Relaxed structures: CuSnO2

A uniaxial stress strained CuSnO2 along [001]. Positive strain is tensile. Indices refer to the conventional cell of the ordered crystal (P4mm). The atoms and the rest of the lattice relaxed, so that the only stress is the imposed one.

CuSnO2 (P4mm), +1.5% uniaxial strain along [001], relaxed in PBE+D3(BJ) (GPAW) (doubtful):
{"group": "P4mm", "cell": {"a": 3.852, "c": 4.12}, "sites": [["Cu", "1b", 0.5, 0.5, 0.8634], ["O", "2c", 0, 0.5, 0.9508], ["Sn", "1a", 0, 0, 0.235]]}

CuSnO2 (P4mm), +3% uniaxial strain along [001], relaxed in PBE+D3(BJ) (GPAW) (doubtful):
{"group": "P4mm", "cell": {"a": 3.846, "c": 4.181}, "sites": [["Cu", "1b", 0.5, 0.5, 0.8643], ["O", "2c", 0, 0.5, 0.9515], ["Sn", "1a", 0, 0, 0.2327]]}

CuSnO2 (P4mm), +4.5% uniaxial strain along [001], relaxed in PBE+D3(BJ) (GPAW) (doubtful):
{"group": "P4mm", "cell": {"a": 3.84, "c": 4.242}, "sites": [["Cu", "1b", 0.5, 0.5, 0.8653], ["O", "2c", 0, 0.5, 0.9521], ["Sn", "1a", 0, 0, 0.2305]]}

CuSnO2 (P4mm), +4.5% uniaxial strain along [001], other dimensions held, relaxed in PBE+D3(BJ) (GPAW) (doubtful):
{"group": "P4mm", "cell": {"a": 3.859, "c": 4.242}, "sites": [["Cu", "1b", 0.5, 0.5, 0.8679], ["O", "2c", 0, 0.5, 0.952], ["Sn", "1a", 0, 0, 0.2282]]}
